Relaxed structures: In4P3As

In In4P3As, every In atom was replaced by Al, Ga or Sb. Each began in the structure of In4P3As, and the atoms and the lattice relaxed within its symmetry.

Sb4P3As (Amm2), held on the lattice of In4P3As, relaxed in PBE (VASP):
{"group": "Amm2", "cell": {"a": 4.255, "b": 8.51, "c": 12.025}, "sites": [["As", "2b", 0.5, 0, 0.2732], ["P", "2b", 0.5, 0, 0.9561], ["P", "4d", 0, 0.1394, 0.6226], ["Sb", "2a", 0, 0, 0.084], ["Sb", "2a", 0, 0, 0.4194], ["Sb", "4e", 0.5, 0.1725, 0.7611]]}
